Relaxed structures: InGaAsSb

In InGaAsSb, one Ga atom in 7 was replaced by Si or Sn. All runs used one cell of 28 atoms, in which the atoms and the lattice relaxed.

Si substituting for Ga in InGaAsSb (R3m), 1 in 7, relaxed in PBEsol (VASP):
{"group": "R3", "cell": {"a": 11.471, "c": 21.16}, "sites": [["As", "3a", 0, 0, 0.2733], ["As", "9b", 0.0495, 0.8129, 0.9387], ["As", "9b", 0.1481, 0.4351, 0.274], ["Ga", "9b", 0.0445, 0.8062, 0.3035], ["Ga", "9b", 0.1459, 0.4284, 0.6385], ["In", "3a", 0, 0, 0.1495], ["In", "9b", 0.0487, 0.8093, 0.8143], ["In", "9b", 0.1452, 0.4324, 0.1491], ["Sb", "3a", 0, 0, 0.7596], ["Sb", "9b", 0.047, 0.8086, 0.4284], ["Sb", "9b", 0.1409, 0.4295, 0.7636], ["Si", "3a", 0, 0, 0.637]]}

Sn substituting for Ga in InGaAsSb (R3m), 1 in 7, relaxed in PBEsol (VASP):
{"group": "R3", "cell": {"a": 11.54, "c": 21.279}, "sites": [["As", "3a", 0, 0, 0.2989], ["As", "9b", 0.0516, 0.2539, 0.9665], ["As", "9b", 0.1413, 0.7121, 0.2988], ["Ga", "9b", 0.0439, 0.2325, 0.6009], ["Ga", "9b", 0.143, 0.7093, 0.933], ["In", "3a", 0, 0, 0.4227], ["In", "9b", 0.049, 0.2405, 0.0904], ["In", "9b", 0.1393, 0.7157, 0.4225], ["Sb", "3a", 0, 0, 0.8025], ["Sb", "9b", 0.0475, 0.2367, 0.4764], ["Sb", "9b", 0.1442, 0.715, 0.8084], ["Sn", "3a", 0, 0, 0.9351]]}
